Orthorhombic Cd5ZnS4Te2 from first principles

This crystal was built from Cd5ZnS4Se2 (Pmm2; itself made from CdS by substitution) by replacing Se by Te.

How was it computed?
The geometry is from HSE06 (VASP, 450 eV cutoff) under symmetry constraints. Values from r2SCAN (VASP) and the machine-learned potential PET-OMat-S follow a separate relaxation.

Computing times, on virtual CPUs of a shared Intel Xeon server
Method | k-points | One run
HSE06 (VASP) | 3×1×2 | 6.9 min on 4 CPUs
r2SCAN (VASP) | 6×2×5 | 3.7 min on 12 CPUs
mBJ (VASP) | 6×2×5 | 8.1 min on 2 CPUs
MVS (VASP) | 6×2×5 | 4.3 min on 4 CPUs
B1WC (VASP) | 4×1×3 | 2 min on 12 CPUs
PET-OMat-S | n/a | under 1 s on 1 CPU
One run is the wall time to compute the 12-atom cell from scratch, at fixed geometry with those k-points, plus any analysis of its bands, orbitals and charges, which differs between methods. Semilocal runs correct the energies, forces and stresses of HSE06 (VASP) for a coarse k-mesh, and a single run's time leaves them out.

Spin-orbit coupling is left out of the properties listed below, though the crystal holds Te. The formation energy's elemental references include the S8 molecule. The HSE06 k-mesh is coarse, which can put its gap about 0.1 eV off.

Where are the atoms?
The crystal is orthorhombic (Pmm2). Its primitive cell in fractional coordinates:
a, b, c = 4.252, 12.873, 6.026 Å; α, β, γ = 90°, 90°, 90°
S 0.5 0.8411 0.2587
S 0 0 0.7568
S 0.5 0.1589 0.2587
S 0.5 0.5 0.216
Zn 0 0.5 0.0163
Te 0 0.6647 0.7591
Te 0 0.3353 0.7591
Cd 0 0.1547 0.0197
Cd 0.5 0.3357 0.4586
Cd 0.5 0.6643 0.4586
Cd 0 0.8453 0.0197
Cd 0.5 0 0.5187

What does the calculation predict?
Band gap (eV): HSE06 gives 1.37, r2SCAN gives 0.88
Formation energy (eV/atom): HSE06 gives −0.674, r2SCAN gives −0.696, PET-OMat-S gives −0.567
Volume per atom (Å³): HSE06 gives 27.49, r2SCAN gives 27.35, PET-OMat-S gives 28.19
Bulk modulus (GPa): PET-OMat-S gives 47
Harmonic-mean electron mass (m_e): r2SCAN gives 0.126

In HSE06 the gap is direct; the valence edge is mainly Te p; the conduction edge is mainly Cd s and S s. Local-orbital vdW-DF in the program SIESTA disagrees on the band gap, giving 0.39 eV. PBEsol in the program VASP disagrees on the band gap, giving 0.40 eV.

What is known of its stability?
At 0 K, PET-OMat-S finds no imaginary vibration in a supercell of 48 atoms.